Relaxed structures: SnIn

The Sn and In atoms of SnIn were arranged in different patterns on the sites that they share. All patterns used one cell of 8 atoms, and the atoms and the lattice relaxed.

SnIn (C2/m), relaxed in PBEsol (GPAW):
{"group": "C2/m", "cell": {"a": 5.78, "b": 3.338, "c": 5.683, "beta": 109.78}, "sites": [["In", "2d", 0, 0.5, 0.5], ["Sn", "2a", 0, 0, 0]]}

SnIn (C2/m), relaxed in vdW-DF2 (SIESTA):
{"group": "C2/m", "cell": {"a": 6.339, "b": 3.659, "c": 6.269, "beta": 109.73}, "sites": [["In", "2d", 0, 0.5, 0.5], ["Sn", "2a", 0, 0, 0]]}

SnIn (P4/mmm), relaxed in PBEsol (GPAW):
{"group": "P4/mmm", "cell": {"a": 3.315, "c": 4.691}, "sites": [["In", "1d", 0.5, 0.5, 0.5], ["Sn", "1a", 0, 0, 0]]}

SnIn (Imma), relaxed in PBEsol (GPAW) (doubtful):
{"group": "Imma", "cell": {"a": 6.606, "b": 9.446, "c": 6.605}, "sites": [["In", "4b", 0, 0, 0.5], ["In", "4c", 0.25, 0.25, 0.25], ["Sn", "4a", 0, 0, 0], ["Sn", "4d", 0.25, 0.25, 0.75]]}

SnIn (Imma), relaxed in vdW-DF2 (SIESTA) (doubtful: it relaxed to a cell whose proportions differ from the given one's by over 8%):
{"group": "Imma", "cell": {"a": 7.106, "b": 11.033, "c": 6.972}, "sites": [["In", "4b", 0, 0, 0.5], ["In", "4c", 0.25, 0.25, 0.25], ["Sn", "4a", 0, 0, 0], ["Sn", "4d", 0.25, 0.25, 0.75]]}

SnIn (Fd-3m), relaxed in PBEsol (GPAW):
{"group": "Fd-3m", "origin": 2, "cell": {"a": 9.375}, "sites": [["In", "16d", 0, 0, 0.5], ["Sn", "16c", 0, 0, 0]]}

SnIn (Fd-3m), relaxed in vdW-DF2 (SIESTA):
{"group": "Fd-3m", "origin": 2, "cell": {"a": 10.312}, "sites": [["In", "16d", 0, 0, 0.5], ["Sn", "16c", 0, 0, 0]]}
